Relaxed structures: AuIn2Sb2

In AuIn2Sb2 at 2 GPa, every In atom was replaced by Ag or Sn. Each began in the structure of AuIn2Sb2, and the atoms and the lattice relaxed at 2 GPa within its symmetry.

AuIn2Sb2 (P-3m1), at 2 GPa, relaxed in PBE (VASP):
{"group": "P-3m1", "cell": {"a": 3.337, "c": 25.702}, "sites": [["Au", "2d", "1/3", "2/3", 0.4593], ["In", "2d", "1/3", "2/3", 0.6228], ["In", "2d", "1/3", "2/3", 0.8381], ["Sb", "2d", "1/3", "2/3", 0.0539], ["Sb", "2d", "1/3", "2/3", 0.2706]]}

AuAg2Sb2 (P-3m1), at 2 GPa, relaxed in PBE (VASP):
{"group": "P-3m1", "cell": {"a": 3.203, "c": 24.143}, "sites": [["Ag", "2d", "1/3", "2/3", 0.6343], ["Ag", "2d", "1/3", "2/3", 0.8362], ["Au", "2d", "1/3", "2/3", 0.4549], ["Sb", "2d", "1/3", "2/3", 0.0651], ["Sb", "2d", "1/3", "2/3", 0.2658]]}

AuSn2Sb2 (P-3m1), at 2 GPa, relaxed in PBE (VASP) (doubtful):
{"group": "P-3m1", "cell": {"a": 3.342, "c": 25.886}, "sites": [["Au", "2d", "1/3", "2/3", 0.4596], ["Sb", "2d", "1/3", "2/3", 0.0553], ["Sb", "2d", "1/3", "2/3", 0.2659], ["Sn", "2d", "1/3", "2/3", 0.6229], ["Sn", "2d", "1/3", "2/3", 0.8384]]}
